Relaxed structures: Cd2HgZn2Se5

Films of Cd2HgZn2Se5 with (11-20) faces were cut to different thicknesses. Each has the bulk's composition, and bare surfaces. Indices refer to the conventional cell of the ordered crystal (R3m). The in-plane lattice was held at the bulk's, and all atoms relaxed.

Cd2HgZn2Se5 (R3m), relaxed in HSE06:
{"group": "R3m", "cell": {"a": 4.215, "c": 52.046}, "sites": [["Cd", "3a", 0, 0, 0.3998], ["Cd", "3a", 0, 0, 0.803], ["Hg", "3a", 0, 0, 0.9958], ["Se", "3a", 0, 0, 0.1553], ["Se", "3a", 0, 0, 0.349], ["Se", "3a", 0, 0, 0.55], ["Se", "3a", 0, 0, 0.7522], ["Se", "3a", 0, 0, 0.9448], ["Zn", "3a", 0, 0, 0.2026], ["Zn", "3a", 0, 0, 0.5975]]}

The (11-20) surface of Cd2HgZn2Se5 (R3m), 4.2 Å film, relaxed in HSE06:
20
Lattice="17.5179 -0.0062 0 -1.0117 7.2304 0 0 0 15.0841" pbc="T T F"
Se 4.343 1.669 6.204
Se 7.525 4.727 6.234
Se 0.193 5.824 6.172
Se 11.439 0.272 6.487
Se 14.42 2.976 6.452
Cd 6.648 2.452 7.135
Cd 2.478 6.626 7.148
Zn 9.656 5.32 7.184
Zn 13.642 0.845 7.28
Hg 16.819 3.602 7.263
Zn 13.136 4.46 7.804
Hg 16.313 7.217 7.821
Zn 10.162 1.705 7.9
Cd 2.984 3.01 7.936
Cd 6.142 6.068 7.949
Se 10.933 3.887 8.597
Se 13.914 6.591 8.632
Se 8.031 1.112 8.85
Se 0.699 2.209 8.912
Se 3.838 5.284 8.88

The (11-20) surface of Cd2HgZn2Se5 (R3m), 4.2 Å film, relaxed in PBEsol:
20
Lattice="17.3648 0 0 -1.0004 7.1493 0 0 0 15.0841" pbc="T T F"
Se 4.316 1.651 6.192
Se 7.468 4.676 6.221
Se 0.206 5.762 6.16
Se 14.285 2.942 6.449
Se 11.334 0.274 6.481
Cd 6.591 2.431 7.158
Zn 9.567 5.264 7.195
Cd 2.463 6.553 7.167
Zn 13.512 0.837 7.291
Hg 16.672 3.568 7.272
Zn 13.012 4.412 7.793
Hg 16.172 7.143 7.812
Zn 10.068 1.69 7.889
Cd 2.963 2.979 7.917
Cd 6.091 6.005 7.926
Se 10.833 3.848 8.603
Se 13.785 6.517 8.635
Se 7.968 1.101 8.864
Se 0.706 2.187 8.924
Se 3.816 5.226 8.892

The (11-20) surface of Cd2HgZn2Se5 (R3m), 4.2 Å film, relaxed in r2SCAN:
20
Lattice="17.5165 0.0052 0 -1.007 7.1966 0 0 0 15.0841" pbc="T T F"
Se 4.355 1.665 6.193
Se 7.538 4.729 6.224
Se 0.219 5.767 6.152
Se 11.433 0.289 6.504
Se 14.41 2.964 6.467
Cd 6.647 2.466 7.147
Zn 9.648 5.316 7.187
Cd 2.482 6.598 7.158
Zn 13.626 0.849 7.291
Hg 16.82 3.568 7.289
Zn 13.123 4.447 7.793
Hg 16.317 7.166 7.795
Zn 10.152 1.717 7.897
Cd 2.986 3 7.926
Cd 6.143 6.064 7.937
Se 10.929 3.887 8.581
Se 13.907 6.562 8.617
Se 8.041 1.131 8.86
Se 0.723 2.169 8.932
Se 3.852 5.264 8.891

The (11-20) surface of Cd2HgZn2Se5 (R3m), 6.3 Å film, relaxed in HSE06:
30
Lattice="17.5179 -0.0062 0 -1.0117 7.2304 0 0 0 17.1682" pbc="T T F"
Se 4.208 1.837 6.233
Se -0.015 6.111 6.205
Se 7.476 4.799 6.263
Se 11.379 0.313 6.49
Se 14.196 3.092 6.474
Cd 6.671 2.397 6.777
Hg 16.662 3.738 6.84
Cd 2.46 6.65 6.779
Zn 13.661 0.808 7.044
Zn 9.711 5.276 6.978
Se 8.02 1.061 8.584
Zn 10.496 1.321 8.584
Se 0.629 2.402 8.584
Cd 3.3 2.713 8.584
Se 10.893 3.855 8.584
Zn 13.38 4.143 8.584
Se 3.829 5.334 8.584
Cd 6.503 5.68 8.584
Se 13.919 6.637 8.584
Hg -0.825 6.985 8.584
Zn 13.661 0.808 10.124
Zn 9.711 5.276 10.19
Hg 16.662 3.738 10.328
Cd 6.671 2.397 10.391
Cd 2.46 6.65 10.389
Se 11.379 0.313 10.678
Se 14.196 3.092 10.694
Se 4.208 1.837 10.935
Se 7.476 4.799 10.905
Se -0.015 6.111 10.963

The (11-20) surface of Cd2HgZn2Se5 (R3m), 6.3 Å film, relaxed in PBEsol:
30
Lattice="17.3648 0 0 -1.0004 7.1493 0 0 0 17.1682" pbc="T T F"
Se 4.166 1.833 6.232
Se -0.013 6.05 6.199
Se 7.416 4.762 6.264
Se 11.274 0.316 6.502
Se 14.053 3.059 6.487
Cd 6.6 2.39 6.832
Cd 2.43 6.591 6.832
Hg 16.507 3.703 6.887
Zn 9.616 5.227 7.032
Zn 13.527 0.806 7.103
Se 7.972 1.046 8.584
Zn 10.422 1.302 8.584
Se 0.649 2.36 8.584
Cd 3.297 2.666 8.584
Se 10.807 3.8 8.584
Zn 13.268 4.088 8.584
Se 3.821 5.267 8.584
Cd 6.474 5.603 8.584
Se 13.812 6.545 8.584
Hg -0.797 6.873 8.584
Zn 13.527 0.806 10.065
Zn 9.616 5.227 10.137
Cd 6.6 2.39 10.336
Hg 16.507 3.703 10.281
Cd 2.43 6.591 10.336
Se 11.274 0.316 10.667
Se 14.053 3.059 10.681
Se 4.166 1.833 10.936
Se 7.416 4.762 10.904
Se -0.013 6.05 10.969

The (11-20) surface of Cd2HgZn2Se5 (R3m), 6.3 Å film, relaxed in r2SCAN:
30
Lattice="17.5165 0.0052 0 -1.007 7.1966 0 0 0 17.1682" pbc="T T F"
Se 4.213 1.841 6.225
Se -0.009 6.082 6.184
Se 7.495 4.791 6.257
Se 11.38 0.317 6.503
Se 14.168 3.078 6.488
Cd 6.669 2.4 6.797
Cd 2.457 6.627 6.795
Hg 16.634 3.728 6.862
Zn 9.705 5.267 7.007
Zn 13.644 0.81 7.084
Se 8.041 1.064 8.584
Zn 10.503 1.323 8.584
Se 0.65 2.389 8.584
Cd 3.318 2.696 8.584
Se 10.892 3.841 8.584
Zn 13.366 4.137 8.584
Se 3.851 5.316 8.584
Cd 6.527 5.65 8.584
Se 13.926 6.606 8.584
Hg -0.774 6.919 8.584
Zn 13.644 0.81 10.084
Zn 9.705 5.267 10.161
Hg 16.634 3.728 10.306
Cd 6.669 2.4 10.371
Cd 2.457 6.627 10.373
Se 11.38 0.317 10.665
Se 14.168 3.078 10.68
Se 4.213 1.841 10.943
Se 7.495 4.791 10.911
Se -0.009 6.082 10.984

The (11-20) surface of Cd2HgZn2Se5 (R3m), 8.3 Å film, relaxed in HSE06:
40
Lattice="17.5179 -0.0062 0 -1.0117 7.2304 0 0 0 19.2523" pbc="T T F"
Se 4.234 1.804 6.124
Se 0.004 6.022 6.069
Se 7.529 4.773 6.179
Se 11.357 0.327 6.517
Se 14.221 3.114 6.499
Cd 6.643 2.434 6.855
Cd 2.4 6.682 6.854
Hg 16.686 3.733 7.016
Zn 9.689 5.303 7.091
Zn 13.592 0.884 7.181
Hg 16.466 7.137 8.166
Cd 3.219 2.781 8.334
Cd 6.402 5.76 8.332
Zn 10.423 1.407 8.5
Zn 13.361 4.218 8.503
Se 3.777 5.365 8.621
Se 7.972 1.101 8.651
Se 0.603 2.409 8.725
Se 10.887 3.903 8.669
Se 13.849 6.698 8.67
Se 0.097 6.024 10.527
Se 11.393 0.287 10.583
Se 4.283 1.749 10.631
Se 14.355 3.083 10.583
Se 7.466 4.716 10.602
Zn 13.866 0.603 10.749
Zn 9.918 5.022 10.752
Cd 6.908 2.145 10.92
Cd 2.713 6.396 10.918
Hg 16.972 3.522 11.086
Zn 13.086 4.499 12.071
Hg 17.192 0.118 12.237
Zn 10.195 1.688 12.161
Cd 2.906 3.067 12.398
Cd 6.137 6.049 12.398
Se 10.851 3.942 12.736
Se 13.715 6.729 12.753
Se 8.035 1.158 13.074
Se 3.728 5.419 13.129
Se 0.51 2.407 13.184

The (11-20) surface of Cd2HgZn2Se5 (R3m), 8.3 Å film, relaxed in PBEsol:
40
Lattice="17.3648 0 0 -1.0004 7.1493 0 0 0 19.2523" pbc="T T F"
Se 4.198 1.797 6.134
Se 0.015 5.958 6.071
Se 7.474 4.725 6.186
Se 11.25 0.33 6.545
Se 14.08 3.083 6.528
Cd 6.57 2.426 6.925
Cd 2.369 6.628 6.918
Hg 16.529 3.71 7.069
Zn 9.593 5.253 7.149
Zn 13.456 0.882 7.246
Hg 16.334 7.045 8.182
Cd 3.201 2.746 8.339
Cd 6.36 5.69 8.332
Zn 10.34 1.39 8.522
Zn 13.245 4.165 8.527
Se 3.759 5.306 8.644
Se 7.913 1.088 8.675
Se 10.797 3.853 8.687
Se 13.732 6.613 8.689
Se 0.612 2.38 8.755
Se 0.112 5.954 10.498
Se 11.297 0.278 10.565
Se 4.259 1.731 10.608
Se 14.232 3.038 10.563
Se 7.413 4.663 10.577
Zn 13.745 0.59 10.725
Zn 9.84 4.965 10.73
Cd 6.86 2.115 10.92
Cd 2.701 6.321 10.913
Hg 16.835 3.471 11.07
Zn 12.956 4.457 12.006
Zn 10.093 1.679 12.104
Hg 17.029 0.135 12.184
Cd 2.869 3.053 12.334
Cd 6.07 6.001 12.327
Se 10.75 3.904 12.707
Se 13.58 6.657 12.724
Se 7.974 1.15 13.066
Se 3.697 5.372 13.118
Se 0.515 2.384 13.182

The (11-20) surface of Cd2HgZn2Se5 (R3m), 8.3 Å film, relaxed in r2SCAN:
40
Lattice="17.5165 0.0052 0 -1.007 7.1966 0 0 0 19.2523" pbc="T T F"
Se 0.024 5.958 6.039
Se 4.24 1.795 6.12
Se 7.556 4.759 6.173
Se 11.353 0.341 6.54
Se 14.208 3.111 6.527
Cd 6.634 2.44 6.887
Cd 2.392 6.656 6.883
Hg 16.679 3.71 7.081
Zn 9.685 5.298 7.119
Zn 13.568 0.902 7.22
Hg 16.453 7.13 8.091
Cd 3.225 2.759 8.329
Cd 6.418 5.736 8.322
Zn 10.427 1.414 8.517
Zn 13.353 4.21 8.518
Se 3.796 5.339 8.629
Se 7.988 1.106 8.663
Se 10.889 3.897 8.672
Se 13.842 6.676 8.671
Se 0.622 2.382 8.779
Se 0.118 5.98 10.473
Se 11.392 0.298 10.58
Se 4.3 1.74 10.623
Se 14.346 3.077 10.581
Se 7.484 4.705 10.589
Zn 13.857 0.612 10.734
Zn 9.924 5.012 10.736
Cd 6.921 2.138 10.93
Cd 2.721 6.358 10.923
Hg 16.956 3.532 11.162
Zn 13.064 4.5 12.033
Zn 10.189 1.7 12.133
Hg 17.183 0.111 12.171
Cd 2.895 3.057 12.37
Cd 6.13 6.038 12.365
Se 10.849 3.939 12.712
Se 13.704 6.709 12.725
Se 8.06 1.161 13.079
Se 3.736 5.394 13.132
Se 0.527 2.359 13.214
